Relaxed structures: Nb2CoAl3

In Nb2CoAl3, a fraction x of the Co atoms was replaced by Pt. Every composition used one cell of 12 atoms with 2 of these sites, and the atoms and the lattice relaxed.

Nb2CoAl3 (P63/mmc), relaxed in PBEsol (VASP):
{"group": "P6_3/mmc", "cell": {"a": 5.112, "c": 7.688}, "sites": [["Al", "6h", 0.1669, 0.3337, 0.75], ["Co", "2a", 0, 0, 0], ["Nb", "4f", "1/3", "2/3", 0.0702]]}

Nb4CoPtAl6 (P-3m1), relaxed in PBEsol (VASP):
{"group": "P-3m1", "cell": {"a": 5.145, "c": 7.82}, "sites": [["Al", "6i", 0.1689, 0.3378, 0.7406], ["Co", "1b", 0, 0, 0.5], ["Nb", "2d", "1/3", "2/3", 0.0709], ["Nb", "2d", "1/3", "2/3", 0.4271], ["Pt", "1a", 0, 0, 0]]}

Nb2PtAl3 (P63/mmc), relaxed in PBEsol (VASP):
{"group": "P6_3/mmc", "cell": {"a": 5.178, "c": 7.952}, "sites": [["Al", "6h", 0.1711, 0.3423, 0.75], ["Nb", "4f", "1/3", "2/3", 0.073], ["Pt", "2a", 0, 0, 0]]}
